Relaxed structures: Pd2Si

In Pd2Si, one Si atom in 8 was replaced by Al, Ga or As. All runs used one cell of 24 atoms, in which the atoms and the lattice relaxed.

Pd2Si (Fm-3m), relaxed in r2SCAN+SOC:
{"group": "Fm-3m", "cell": {"a": 5.684}, "sites": [["Pd", "8c", 0.25, 0.25, 0.25], ["Si", "4a", 0, 0, 0]]}

Al substituting for Si in Pd2Si (Fm-3m), 1 in 8, relaxed in r2SCAN:
{"group": "Fm-3m", "cell": {"a": 11.385}, "sites": [["Al", "4a", 0, 0, 0], ["Pd", "32f", 0.1243, 0.1243, 0.3757], ["Pd", "32f", 0.1272, 0.1272, 0.1272], ["Si", "4b", 0, 0, 0.5], ["Si", "24d", 0, 0.25, 0.25]]}

Al substituting for Si in Pd2Si (Fm-3m), 1 in 8, relaxed in PBEsol:
{"group": "Fm-3m", "cell": {"a": 11.327}, "sites": [["Al", "4a", 0, 0, 0], ["Pd", "32f", 0.1244, 0.1244, 0.3756], ["Pd", "32f", 0.1272, 0.1272, 0.1272], ["Si", "4b", 0, 0, 0.5], ["Si", "24d", 0, 0.25, 0.25]]}

Al substituting for Si in Pd2Si (Fm-3m), 1 in 8, relaxed in r2SCAN+SOC:
{"group": "Fm-3m", "cell": {"a": 11.385}, "sites": [["Al", "4a", 0, 0, 0], ["Pd", "32f", 0.1244, 0.1244, 0.3756], ["Pd", "32f", 0.1272, 0.1272, 0.1272], ["Si", "4b", 0, 0, 0.5], ["Si", "24d", 0, 0.25, 0.25]]}

Ga substituting for Si in Pd2Si (Fm-3m), 1 in 8, relaxed in r2SCAN:
{"group": "Fm-3m", "cell": {"a": 11.393}, "sites": [["Ga", "4a", 0, 0, 0], ["Pd", "32f", 0.1243, 0.1243, 0.3757], ["Pd", "32f", 0.1277, 0.1277, 0.1277], ["Si", "4b", 0, 0, 0.5], ["Si", "24d", 0, 0.25, 0.25]]}

Ga substituting for Si in Pd2Si (Fm-3m), 1 in 8, relaxed in PBEsol:
{"group": "Fm-3m", "cell": {"a": 11.334}, "sites": [["Ga", "4a", 0, 0, 0], ["Pd", "32f", 0.1243, 0.1243, 0.3757], ["Pd", "32f", 0.1276, 0.1276, 0.1276], ["Si", "4b", 0, 0, 0.5], ["Si", "24d", 0, 0.25, 0.25]]}

Ga substituting for Si in Pd2Si (Fm-3m), 1 in 8, relaxed in r2SCAN+SOC:
{"group": "Fm-3m", "cell": {"a": 11.393}, "sites": [["Ga", "4a", 0, 0, 0], ["Pd", "32f", 0.1243, 0.1243, 0.3757], ["Pd", "32f", 0.1277, 0.1277, 0.1277], ["Si", "4b", 0, 0, 0.5], ["Si", "24d", 0, 0.25, 0.25]]}

As substituting for Si in Pd2Si (Fm-3m), 1 in 8, relaxed in r2SCAN:
{"group": "Fm-3m", "cell": {"a": 11.42}, "sites": [["As", "4a", 0, 0, 0], ["Pd", "32f", 0.1245, 0.1245, 0.3755], ["Pd", "32f", 0.1275, 0.1275, 0.1275], ["Si", "4b", 0, 0, 0.5], ["Si", "24d", 0, 0.25, 0.25]]}

As substituting for Si in Pd2Si (Fm-3m), 1 in 8, relaxed in PBEsol:
{"group": "Fm-3m", "cell": {"a": 11.357}, "sites": [["As", "4a", 0, 0, 0], ["Pd", "32f", 0.1245, 0.1245, 0.3755], ["Pd", "32f", 0.1273, 0.1273, 0.1273], ["Si", "4b", 0, 0, 0.5], ["Si", "24d", 0, 0.25, 0.25]]}

As substituting for Si in Pd2Si (Fm-3m), 1 in 8, relaxed in r2SCAN+SOC:
{"group": "Fm-3m", "cell": {"a": 11.419}, "sites": [["As", "4a", 0, 0, 0], ["Pd", "32f", 0.1245, 0.1245, 0.3755], ["Pd", "32f", 0.1275, 0.1275, 0.1275], ["Si", "4b", 0, 0, 0.5], ["Si", "24d", 0, 0.25, 0.25]]}
